Relaxed structures: Ba2CoMoO6

Biaxial strain was applied to Ba2CoMoO6 in the (001) plane. Positive strain is tensile. The atoms and the rest of the lattice relaxed, so that the only stress is the imposed one.

Ba2CoMoO6 (Fm-3m), -2% biaxial strain in the (001) plane, spin-polarized, relaxed in r2SCAN (VASP) (doubtful: the cells may differ in a second way, such as a distortion that only some of them made, so their differences needn't come from the stated change):
{"group": "I4/mmm", "cell": {"a": 5.583, "c": 8.385}, "sites": [["Ba", "4d", 0, 0.5, 0.25], ["Co", "2a", 0, 0, 0], ["Mo", "2b", 0, 0, 0.5], ["O", "4e", 0, 0, 0.2688], ["O", "8h", 0.2436, 0.2436, 0.5]]}

Ba2CoMoO6 (Fm-3m), -2% biaxial strain in the (001) plane, spin-polarized, relaxed in PBEsol (Quantum ESPRESSO):
{"group": "I4/mmm", "cell": {"a": 5.543, "c": 8.198}, "sites": [["Ba", "4d", 0, 0.5, 0.25], ["Co", "2a", 0, 0, 0], ["Mo", "2b", 0, 0, 0.5], ["O", "4e", 0, 0, 0.2626], ["O", "8h", 0.2448, 0.2448, 0.5]]}

Ba2CoMoO6 (Fm-3m), -1% biaxial strain in the (001) plane, spin-polarized, relaxed in r2SCAN (VASP) (doubtful: the cells may differ in a second way, such as a distortion that only some of them made, so their differences needn't come from the stated change):
{"group": "I4/mmm", "cell": {"a": 5.64, "c": 8.291}, "sites": [["Ba", "4d", 0, 0.5, 0.25], ["Co", "2a", 0, 0, 0], ["Mo", "2b", 0, 0, 0.5], ["O", "4e", 0, 0, 0.2672], ["O", "8h", 0.2424, 0.2424, 0.5]]}

Ba2CoMoO6 (Fm-3m), -1% biaxial strain in the (001) plane, spin-polarized, relaxed in PBEsol (Quantum ESPRESSO):
{"group": "I4/mmm", "cell": {"a": 5.599, "c": 8.095}, "sites": [["Ba", "4d", 0, 0.5, 0.25], ["Co", "2a", 0, 0, 0], ["Mo", "2b", 0, 0, 0.5], ["O", "4e", 0, 0, 0.2604], ["O", "8h", 0.2434, 0.2434, 0.5]]}

Ba2CoMoO6 (Fm-3m), +1% biaxial strain in the (001) plane, spin-polarized, relaxed in r2SCAN (VASP) (doubtful: the cells may differ in a second way, such as a distortion that only some of them made, so their differences needn't come from the stated change):
{"group": "I4/mmm", "cell": {"a": 5.754, "c": 7.921}, "sites": [["Ba", "4d", 0, 0.5, 0.25], ["Co", "2a", 0, 0, 0], ["Mo", "2b", 0, 0, 0.5], ["O", "4e", 0, 0, 0.2544], ["O", "8h", 0.2376, 0.2376, 0.5]]}

Ba2CoMoO6 (Fm-3m), +1% biaxial strain in the (001) plane, spin-polarized, relaxed in PBEsol (Quantum ESPRESSO):
{"group": "I4/mmm", "cell": {"a": 5.712, "c": 7.91}, "sites": [["Ba", "4d", 0, 0.5, 0.25], ["Co", "2a", 0, 0, 0], ["Mo", "2b", 0, 0, 0.5], ["O", "4e", 0, 0, 0.2559], ["O", "8h", 0.2401, 0.2401, 0.5]]}

Ba2CoMoO6 (Fm-3m), +2% biaxial strain in the (001) plane, spin-polarized, relaxed in r2SCAN (VASP) (doubtful: the cells may differ in a second way, such as a distortion that only some of them made, so their differences needn't come from the stated change):
{"group": "I4/mmm", "cell": {"a": 5.811, "c": 7.855}, "sites": [["Ba", "4d", 0, 0.5, 0.25], ["Co", "2a", 0, 0, 0], ["Mo", "2b", 0, 0, 0.5], ["O", "4e", 0, 0, 0.2529], ["O", "8h", 0.236, 0.236, 0.5]]}

Ba2CoMoO6 (Fm-3m), +2% biaxial strain in the (001) plane, spin-polarized, relaxed in PBEsol (Quantum ESPRESSO):
{"group": "I4/mmm", "cell": {"a": 5.769, "c": 7.828}, "sites": [["Ba", "4d", 0, 0.5, 0.25], ["Co", "2a", 0, 0, 0], ["Mo", "2b", 0, 0, 0.5], ["O", "4e", 0, 0, 0.2536], ["O", "8h", 0.2382, 0.2382, 0.5]]}

Ba2CoMoO6 (Fm-3m), +2% biaxial strain in the (001) plane, other dimensions held, spin-polarized, relaxed in r2SCAN (VASP) (doubtful: the cells may differ in a second way, such as a distortion that only some of them made, so their differences needn't come from the stated change):
{"group": "I4/mmm", "cell": {"a": 5.811, "c": 8.057}, "sites": [["Ba", "4d", 0, 0.5, 0.25], ["Co", "2a", 0, 0, 0], ["Mo", "2b", 0, 0, 0.5], ["O", "4e", 0, 0, 0.2563], ["O", "8h", 0.2361, 0.2361, 0.5]]}

Ba2CoMoO6 (Fm-3m), +2% biaxial strain in the (001) plane, other dimensions held, spin-polarized, relaxed in PBEsol (Quantum ESPRESSO):
{"group": "I4/mmm", "cell": {"a": 5.769, "c": 7.999}, "sites": [["Ba", "4d", 0, 0.5, 0.25], ["Co", "2a", 0, 0, 0], ["Mo", "2b", 0, 0, 0.5], ["O", "4e", 0, 0, 0.2571], ["O", "8h", 0.2386, 0.2386, 0.5]]}
